Orthorhombic ErCr3B3C from first principles

The starting structure is that of ScOs3B4 (Cmcm), with Sc replaced by Er, Os replaced by Cr, and the B on one of its sites replaced by C.

VASP relaxed the atoms and the lattice in PBE, with PBE PAW potentials (B, C, Cr_pv, Er_3), a 520 eV cutoff, Gaussian smearing of 0.1 eV and 9×9×3 k-points along the computed cell's own vectors. The spins are collinear and spin–orbit coupling is left out, so no moment has an orbital part. An atom's moment is the part within a sphere round it, so the atoms' moments needn't add up to the cell's. In a test, such moments on V to Ni lay typically 0.2 to 0.4 μB from measured ordered moments. In a test, a search of spin orders like the one below ended with antiparallel spins for three in four known antiferromagnets, and with parallel ones for seven in eight ferromagnets.

Computing times, on virtual CPUs of a shared Intel Xeon server
Method | k-points | Work | Runs | Total CPU time
PBE (VASP) | 9×9×3 | 1 cell of 16 atoms, relaxed | 7 | 2.5 h
A total includes any relaxation, mostly from another method's geometry, and further runs for band edges, spin states, other properties or references, whose cells and meshes can differ.

A machine-learned potential finds that the relaxed structure, once disturbed, distorts and gains about 16 meV per atom or more. The 4f electrons of Er are frozen in the core, as in Er³⁺, so no computed moment includes theirs. By Hund's rules the free ion has 9 μB, from spin and orbit together, and a crystal's field can lower that. The PBE formation energy is against the pure elements, each relaxed by the same method, and has no fitted corrections. In a test on known compounds, such values lay typically 0.05 eV per atom from measured enthalpies, and over 0.18 in one case of ten. It doesn't show whether the crystal is stable against other compounds.

The crystal is orthorhombic (Cmcm). Its 16-atom cell in POSCAR format:
ErCr3B3C
1.0
-2.9667 0 0
-1.4833 5.7073 0
0 0 -9.4577
B C Cr Er
6 2 6 2
Direct
0.3641 0.2718 0.25
0.6359 0.7282 0.75
0.8441 0.3118 0.6197
0.1559 0.6882 0.1197
0.1559 0.6882 0.3803
0.8441 0.3118 0.8803
0.6414 0.7172 0.25
0.3586 0.2828 0.75
0.7846 0.4308 0.3902
0.9987 0.0027 0.75
0.0013 0.9973 0.25
0.2154 0.5692 0.6098
0.2154 0.5692 0.8902
0.7846 0.4308 0.1098
0.5 0 0.5
0.5 0 0

Spin moments in μB, without the 4f electrons of Er, in the same order of atoms:
PBE: 0.03 −0.03 −0.01 0.01 0.01 −0.01 0.02 −0.02 −0.11 1.10 −1.10 0.11 0.11 −0.11 0.00 0.00

Net spin moment of the 16-atom cell, without the 4f electrons of Er: PBE gives 0.00 μB
Formation energy: PBE gives 0.008 eV/atom
Volume: PBE gives 10.01 Å³ per atom

In PBE the state given has antiparallel spins that cancel, and no gap or one of under 0.1 eV. Its spins started with sizes of 3 μB on some of the Cr. The crystal was first relaxed from a start with parallel spins, and one other pattern of signs was then tried at that geometry. That lay 6 meV per atom of Cr below the first state, so it was relaxed in its turn and is the one given. The first had parallel spins, with a net moment of 2.86 μB for this cell. So small a difference leaves the true order open. The relaxation kept the symmetry of the atoms and their starting spins. Any distortions of under 0.02 Å were then averaged out.